Tetragonal InAl3P2Sb2 from first principles

InAl3P2Sb2 was built from InGa3P2Sb2 (P-4m2; itself made from GaSb by substitution) by replacing Ga by Al.

r2SCAN: meta-GGA DFT (our DFT code), gave the structure
G0W0@r2SCAN: many-body GW (VASP), at the r2SCAN geometry
PBEsol: plane-wave DFT (our DFT code), relaxed for itself

Computing times, on virtual CPUs of a shared AMD EPYC server
Method | k-points | One run
r2SCAN (our DFT code) | 7×7×2 | 36 s on 1 CPU
r2SCAN (VASP) | 7×7×2 | not given
PBEsol (our DFT code) | 7×7×2 | 23 s on 1 CPU
LAK (VASP) | 7×7×2 | not given
mBEEF (VASP) | 7×7×2 | not given
r2SCANh+SOC (our DFT code) | 5×5×2 | 2.5 min on 6 CPUs
HSE06 (our DFT code) | 7×7×2 | 54 s on 2 CPUs
G0W0@r2SCAN (VASP) | 4×4×2 | not given
evGW0@PBEsol (VASP) | 3×3×1 | not given
One run is the wall time to compute the 8-atom cell from scratch, at fixed geometry with those k-points, plus any analysis of its bands, orbitals and charges, which differs between methods. Semilocal runs correct the energies, forces and stresses of r2SCANh+SOC (our DFT code) for a coarse k-mesh, and a single run's time leaves them out.

The G0W0@r2SCAN gap is rough, as its basis and k-mesh aren't fully converged. Spin-orbit coupling is left out of the properties listed below, though the crystal holds Sb. The formation energy's elemental references include orthorhombic P.

Property | r2SCAN | G0W0@r2SCAN | PBEsol
Band gap (eV) | 1.41 | 1.87 | 1.01
Formation energy (eV/atom) | −0.372 | n/a | −0.219
Volume per atom (Å³) | 26.05 | n/a | 25.79
Bulk modulus (GPa) | n/a | n/a | 63

In r2SCAN the gap is nearly direct; the valence edge is mainly Sb p and P p. The self-consistent evGW0@PBEsol in the program VASP gives a band gap of 1.75 eV.

At 0 K, r2SCAN finds no imaginary vibration at the zone centre.

data_InAl3P2Sb2
_symmetry_space_group_name_H-M 'P-4m2'
_symmetry_Int_Tables_number 115
_cell_length_a 4.193
_cell_length_b 4.193
_cell_length_c 11.856
_cell_angle_alpha 90
_cell_angle_beta 90
_cell_angle_gamma 90
loop_
_atom_site_label
_atom_site_fract_x
_atom_site_fract_y
_atom_site_fract_z
P1 0 0.5 0.3741
Al1 0 0 0.2691
Al2 0.5 0.5 0
In1 0.5 0.5 0.5
Sb1 0.5 0 0.1345